Relaxed structures: HfTiO2S2

In HfTiO2S2 at 16 GPa, every Ti atom was replaced by V, Mn or Sn. Each began in the structure of HfTiO2S2, and the atoms and the lattice relaxed at 16 GPa within its symmetry.

HfVO2S2 (Cmmm), at 16 GPa, spin-polarized, relaxed in PBEsol (VASP):
{"group": "Cmmm", "cell": {"a": 6.42, "b": 8.306, "c": 3.009}, "sites": [["Hf", "2b", 0, 0.5, 0], ["O", "4g", 0.1817, 0, 0], ["S", "4j", 0, 0.2732, 0.5], ["V", "2d", 0, 0, 0.5]]}

HfMnO2S2 (Cmmm), at 16 GPa, spin-polarized, relaxed in PBEsol (VASP):
{"group": "Cmmm", "cell": {"a": 6.394, "b": 8.209, "c": 2.968}, "sites": [["Hf", "2b", 0, 0.5, 0], ["Mn", "2d", 0, 0, 0.5], ["O", "4g", 0.1819, 0, 0], ["S", "4j", 0, 0.2695, 0.5]]}

HfSnO2S2 (Cmmm), at 16 GPa, relaxed in PBEsol (VASP):
{"group": "Cmmm", "cell": {"a": 6.585, "b": 8.365, "c": 3.263}, "sites": [["Hf", "2b", 0, 0.5, 0], ["O", "4g", 0.1928, 0, 0], ["S", "4j", 0, 0.2883, 0.5], ["Sn", "2d", 0, 0, 0.5]]}
